Relaxed structures: PbO2

The amount of Mg in PbO2 was varied, by putting it in place of one Pb atom in cells of 24 and 12 atoms. In each cell the atoms and the lattice relaxed.

PbO2 (P42/mnm), relaxed in HSEsol:
{"group": "P4_2/mnm", "cell": {"a": 4.932, "c": 3.328}, "sites": [["O", "4f", 0.1924, 0.8076, 0.5], ["Pb", "2a", 0, 0, 0]]}

Mg substituting for Pb in PbO2 (P42/mnm), 12.5% Mg, spin-polarized, relaxed in r2SCAN:
{"group": "Immm", "cell": {"a": 7.011, "b": 7.031, "c": 13.493}, "sites": [["Mg", "2a", 0, 0, 0], ["O", "4g", 0, 0.2982, 0], ["O", "4h", 0, 0.3059, 0.5], ["O", "8l", 0, 0.3071, 0.2486], ["O", "8m", 0.1911, 0, 0.1199], ["O", "8m", 0.1923, 0, 0.374], ["Pb", "2c", 0, 0, 0.5], ["Pb", "4i", 0, 0, 0.2463], ["Pb", "4j", 0, 0.5, 0.1225], ["Pb", "4j", 0, 0.5, 0.375]]}

Mg substituting for Pb in PbO2 (P42/mnm), 12.5% Mg, spin-polarized, relaxed in PBEsol:
{"group": "Immm", "cell": {"a": 7.009, "b": 7.054, "c": 13.531}, "sites": [["Mg", "2a", 0, 0, 0], ["O", "4g", 0, 0.2987, 0], ["O", "4h", 0, 0.3061, 0.5], ["O", "8l", 0, 0.3074, 0.2483], ["O", "8m", 0.1912, 0, 0.1195], ["O", "8m", 0.1915, 0, 0.3737], ["Pb", "2c", 0, 0, 0.5], ["Pb", "4i", 0, 0, 0.2453], ["Pb", "4j", 0, 0.5, 0.1222], ["Pb", "4j", 0, 0.5, 0.3747]]}

Mg substituting for Pb in PbO2 (P42/mnm), 12.5% Mg, spin-polarized, relaxed in r2SCAN+rVV10:
{"group": "Immm", "cell": {"a": 6.975, "b": 6.996, "c": 13.488}, "sites": [["Mg", "2a", 0, 0, 0], ["O", "4g", 0, 0.2976, 0], ["O", "4h", 0, 0.3057, 0.5], ["O", "8l", 0, 0.307, 0.2486], ["O", "8m", 0.1912, 0, 0.1196], ["O", "8m", 0.1924, 0, 0.3739], ["Pb", "2c", 0, 0, 0.5], ["Pb", "4i", 0, 0, 0.2461], ["Pb", "4j", 0, 0.5, 0.1223], ["Pb", "4j", 0, 0.5, 0.3751]]}

Mg substituting for Pb in PbO2 (P42/mnm), 12.5% Mg, spin-polarized, relaxed in HSE06:
{"group": "Immm", "cell": {"a": 6.836, "b": 7.063, "c": 13.581}, "sites": [["Mg", "2a", 0, 0, 0], ["O", "4g", 0, 0.3023, 0], ["O", "4h", 0, 0.2997, 0.5], ["O", "8l", 0, 0.3034, 0.2524], ["O", "8m", 0.1933, 0, 0.1191], ["O", "8m", 0.1955, 0, 0.3745], ["Pb", "2c", 0, 0, 0.5], ["Pb", "4i", 0, 0, 0.2413], ["Pb", "4j", 0, 0.5, 0.1353], ["Pb", "4j", 0, 0.5, 0.3783]]}

Mg substituting for Pb in PbO2 (P42/mnm), 12.5% Mg, spin-polarized, relaxed in HSEsol:
{"group": "Immm", "cell": {"a": 6.783, "b": 6.993, "c": 13.5}, "sites": [["Mg", "2a", 0, 0, 0], ["O", "4g", 0, 0.3019, 0], ["O", "4h", 0, 0.2998, 0.5], ["O", "8l", 0, 0.3033, 0.2526], ["O", "8m", 0.1928, 0, 0.1192], ["O", "8m", 0.1955, 0, 0.3746], ["Pb", "2c", 0, 0, 0.5], ["Pb", "4i", 0, 0, 0.2417], ["Pb", "4j", 0, 0.5, 0.1349], ["Pb", "4j", 0, 0.5, 0.3783]]}

Mg substituting for Pb in PbO2 (P42/mnm), 25% Mg, spin-polarized, relaxed in r2SCAN:
{"group": "Immm", "cell": {"a": 6.712, "b": 6.948, "c": 6.994}, "sites": [["Mg", "2a", 0, 0, 0], ["O", "4i", 0, 0, 0.2967], ["O", "4j", 0, 0.5, 0.1942], ["O", "8n", 0.2433, 0.1907, 0], ["Pb", "2b", 0, 0.5, 0.5], ["Pb", "4f", 0.2488, 0, 0.5]]}

Mg substituting for Pb in PbO2 (P42/mnm), 25% Mg, spin-polarized, relaxed in PBEsol:
{"group": "Immm", "cell": {"a": 6.722, "b": 6.934, "c": 7.012}, "sites": [["Mg", "2a", 0, 0, 0], ["O", "4i", 0, 0, 0.2969], ["O", "4j", 0, 0.5, 0.193], ["O", "8n", 0.2428, 0.1893, 0], ["Pb", "2b", 0, 0.5, 0.5], ["Pb", "4f", 0.2469, 0, 0.5]]}

Mg substituting for Pb in PbO2 (P42/mnm), 25% Mg, spin-polarized, relaxed in HSEsol:
{"group": "Immm", "cell": {"a": 6.597, "b": 6.82, "c": 7.054}, "sites": [["Mg", "2a", 0, 0, 0], ["O", "4g", 0, 0.2971, 0], ["O", "4h", 0, 0.1926, 0.5], ["O", "8m", 0.2438, 0, 0.1903], ["Pb", "2b", 0, 0.5, 0.5], ["Pb", "4f", 0.2438, 0.5, 0]]}
